Relaxed structures: K2Fe2AlGaH12

Biaxial strain was applied to K2Fe2AlGaH12 in the (001) plane. Positive strain is tensile. Indices refer to the conventional cell of the ordered crystal (C2). The atoms and the rest of the lattice relaxed, so that the only stress is the imposed one.

K2Fe2AlGaH12 (C2), relaxed in PBEsol (GPAW):
{"group": "C2", "cell": {"a": 12.521, "b": 7.393, "c": 4.265, "beta": 109.91}, "sites": [["Al", "2b", 0, 0.0832, 0.5], ["Fe", "2a", 0, 0.9172, 0], ["Fe", "2b", 0, 0.4164, 0.5], ["Ga", "2a", 0, 0.5839, 0], ["H", "4c", 0.0802, 0.2748, 0.7413], ["H", "4c", 0.082, 0.0661, 0.2157], ["H", "4c", 0.0821, 0.9114, 0.7917], ["H", "4c", 0.0851, 0.4011, 0.3059], ["H", "4c", 0.086, 0.5612, 0.7069], ["H", "4c", 0.0875, 0.7844, 0.24], ["K", "4c", 0.2498, 0.7507, 0.7624]]}

K2Fe2AlGaH12 (C2), -1.5% biaxial strain in the (001) plane, relaxed in r2SCAN (VASP):
{"group": "C2", "cell": {"a": 12.286, "b": 7.328, "c": 4.314, "beta": 109.27}, "sites": [["Al", "2b", 0, 0.0822, 0.5], ["Fe", "2a", 0, 0.9163, 0], ["Fe", "2b", 0, 0.4161, 0.5], ["Ga", "2a", 0, 0.5829, 0], ["H", "4c", 0.0824, 0.0624, 0.2268], ["H", "4c", 0.083, 0.9204, 0.788], ["H", "4c", 0.0842, 0.4158, 0.2937], ["H", "4c", 0.0849, 0.2687, 0.7178], ["H", "4c", 0.0855, 0.5593, 0.7236], ["H", "4c", 0.0887, 0.7746, 0.2198], ["K", "4c", 0.2495, 0.25, 0.2424]]}

K2Fe2AlGaH12 (C2), -1.5% biaxial strain in the (001) plane, relaxed in PBEsol (GPAW):
{"group": "C2", "cell": {"a": 12.333, "b": 7.283, "c": 4.29, "beta": 108.65}, "sites": [["Al", "2b", 0, 0.082, 0.5], ["Fe", "2a", 0, 0.9164, 0], ["Fe", "2b", 0, 0.4156, 0.5], ["Ga", "2a", 0, 0.583, 0], ["H", "4c", 0.081, 0.0687, 0.2056], ["H", "4c", 0.0812, 0.9093, 0.7839], ["H", "4c", 0.0827, 0.399, 0.2929], ["H", "4c", 0.0851, 0.2742, 0.7291], ["H", "4c", 0.0854, 0.5641, 0.6953], ["H", "4c", 0.0911, 0.785, 0.2316], ["K", "4c", 0.2496, 0.2512, 0.2384]]}

K2Fe2AlGaH12 (C2), +1.5% biaxial strain in the (001) plane, relaxed in r2SCAN (VASP):
{"group": "C2", "cell": {"a": 12.484, "b": 7.552, "c": 4.274, "beta": 108.75}, "sites": [["Al", "2a", 0, 0.9159, 0], ["Fe", "2a", 0, 0.583, 0], ["Fe", "2b", 0, 0.0826, 0.5], ["Ga", "2b", 0, 0.4154, 0.5], ["H", "4c", 0.0786, 0.7306, 0.9265], ["H", "4c", 0.0827, 0.9408, 0.4263], ["H", "4c", 0.0829, 0.0774, 0.8694], ["H", "4c", 0.0835, 0.2261, 0.4386], ["H", "4c", 0.0852, 0.5832, 0.3639], ["H", "4c", 0.0853, 0.444, 0.9335], ["K", "4c", 0.25, 0.2494, 0.2424]]}

K2Fe2AlGaH12 (C2), +1.5% biaxial strain in the (001) plane, relaxed in PBEsol (GPAW):
{"group": "C2", "cell": {"a": 12.466, "b": 7.505, "c": 4.241, "beta": 108.13}, "sites": [["Al", "2a", 0, 0.9158, 0], ["Fe", "2a", 0, 0.583, 0], ["Fe", "2b", 0, 0.0818, 0.5], ["Ga", "2b", 0, 0.4154, 0.5], ["H", "4c", 0.0743, 0.7245, 0.8938], ["H", "4c", 0.0831, 0.0867, 0.8656], ["H", "4c", 0.0831, 0.9364, 0.4398], ["H", "4c", 0.0837, 0.2162, 0.4183], ["H", "4c", 0.0866, 0.4418, 0.9543], ["H", "4c", 0.088, 0.5974, 0.3538], ["K", "4c", 0.2497, 0.249, 0.2343]]}

K2Fe2AlGaH12 (C2), +3% biaxial strain in the (001) plane, relaxed in r2SCAN (VASP):
{"group": "C2", "cell": {"a": 12.493, "b": 7.663, "c": 4.254, "beta": 107.35}, "sites": [["Al", "2a", 0, 0.9153, 0], ["Fe", "2a", 0, 0.5827, 0], ["Fe", "2b", 0, 0.082, 0.5], ["Ga", "2b", 0, 0.4151, 0.5], ["H", "4c", 0.0753, 0.7303, 0.9134], ["H", "4c", 0.0809, 0.2264, 0.4289], ["H", "4c", 0.0829, 0.9423, 0.4206], ["H", "4c", 0.0829, 0.0765, 0.8647], ["H", "4c", 0.0851, 0.4457, 0.9266], ["H", "4c", 0.086, 0.5831, 0.3575], ["K", "4c", 0.2497, 0.2482, 0.2403]]}

K2Fe2AlGaH12 (C2), +3% biaxial strain in the (001) plane, relaxed in PBEsol (GPAW):
{"group": "C2", "cell": {"a": 12.428, "b": 7.616, "c": 4.216, "beta": 106.41}, "sites": [["Al", "2a", 0, 0.9151, 0], ["Fe", "2a", 0, 0.5825, 0], ["Fe", "2b", 0, 0.0808, 0.5], ["Ga", "2b", 0, 0.4148, 0.5], ["H", "4c", 0.0696, 0.7239, 0.8746], ["H", "4c", 0.0793, 0.2164, 0.4], ["H", "4c", 0.0838, 0.9385, 0.4317], ["H", "4c", 0.0842, 0.085, 0.8584], ["H", "4c", 0.0872, 0.4444, 0.9449], ["H", "4c", 0.0898, 0.5973, 0.3438], ["K", "4c", 0.2497, 0.2479, 0.2335]]}

K2Fe2AlGaH12 (C2), +3% biaxial strain in the (001) plane, other dimensions held, relaxed in r2SCAN (VASP):
{"group": "C2", "cell": {"a": 12.696, "b": 7.663, "c": 4.309, "beta": 108.76}, "sites": [["Al", "2a", 0, 0.9158, 0], ["Fe", "2a", 0, 0.5829, 0], ["Fe", "2b", 0, 0.0827, 0.5], ["Ga", "2b", 0, 0.4153, 0.5], ["H", "4c", 0.0771, 0.7308, 0.9273], ["H", "4c", 0.0813, 0.9419, 0.4248], ["H", "4c", 0.0813, 0.0766, 0.8688], ["H", "4c", 0.0819, 0.2264, 0.4388], ["H", "4c", 0.0836, 0.5825, 0.3633], ["H", "4c", 0.0838, 0.4449, 0.932], ["K", "4c", 0.25, 0.2485, 0.2423]]}

K2Fe2AlGaH12 (C2), +3% biaxial strain in the (001) plane, other dimensions held, relaxed in PBEsol (GPAW):
{"group": "C2", "cell": {"a": 12.747, "b": 7.616, "c": 4.28, "beta": 108.55}, "sites": [["Al", "2a", 0, 0.9156, 0], ["Fe", "2a", 0, 0.5831, 0], ["Fe", "2b", 0, 0.0821, 0.5], ["Ga", "2b", 0, 0.415, 0.5], ["H", "4c", 0.0744, 0.7247, 0.9028], ["H", "4c", 0.0805, 0.0868, 0.867], ["H", "4c", 0.081, 0.9372, 0.4408], ["H", "4c", 0.0825, 0.216, 0.4223], ["H", "4c", 0.0843, 0.5979, 0.3568], ["H", "4c", 0.085, 0.4426, 0.9567], ["K", "4c", 0.2496, 0.2469, 0.236]]}
